Orthorhombic InGa2Sc3N6 from first principles

This crystal was built from InGa2Al3N6 (Amm2; itself made from AlN by substitution) by replacing Al by Sc.

Method
VASP relaxed the cell in r2SCAN, with PBE PAW potentials (N, Sc_sv, Ga_d, In_d), a 520 eV cutoff, Gaussian smearing of 0.1 eV. A copy was also relaxed with PBEsol (VASP) and the machine-learned potential PET-OMat-S.

Computing times, on virtual CPUs of a shared Intel Xeon server
Method | k-points | One run
r2SCAN (VASP) | 10×8×10 | 4.1 min on 12 CPUs
PBEsol (VASP) | 10×8×10 | 2.9 min on 8 CPUs
r2SCAN-L (VASP) | 10×8×10 | 4.5 min on 8 CPUs
PET-OMat-S | n/a | under 1 s on 1 CPU
One run is the wall time to compute the 12-atom cell from scratch, at fixed geometry with those k-points, plus any analysis of its bands, orbitals and charges, which differs between methods.

A machine-learned potential finds that this structure, once disturbed, distorts and gains at least 18 meV per atom.

Structure
data_InGa2Sc3N6
_symmetry_space_group_name_H-M 'Amm2'
_symmetry_Int_Tables_number 38
_cell_length_a 4.567
_cell_length_b 3.593
_cell_length_c 18.842
_cell_angle_alpha 90
_cell_angle_beta 90
_cell_angle_gamma 90
loop_
_atom_site_label
_atom_site_fract_x
_atom_site_fract_y
_atom_site_fract_z
N1 0 0 0.4446
N2 0.5 0 0.8908
N3 0 0 0.7875
N4 0.5 0 0.2213
N5 0 0 0.1019
N6 0.5 0 0.5544
Sc1 0.5 0 0.4449
Sc2 0.5 0 0.7814
Sc3 0.5 0 0.1081
Ga1 0 0 0.8924
Ga2 0 0 0.5513
In1 0 0 0.2214

Stability
At 0 K, PET-OMat-S finds it unstable, with imaginary vibration at the zone centre (down to 164i cm⁻¹).

Properties
Band gap (eV): r2SCAN gives 0.72, PBEsol gives 0.37
Formation energy (eV/atom): r2SCAN gives −1.120, PBEsol gives −1.020, PET-OMat-S gives −0.935
Volume per atom (Å³): r2SCAN gives 12.88, PBEsol gives 12.70, PET-OMat-S gives 13.15
Harmonic-mean electron mass (m_e): r2SCAN gives 0.130, PBEsol gives 0.100

In r2SCAN the gap is direct; the valence edge is mainly N p; the conduction edge is mainly Ga s, N s and In s.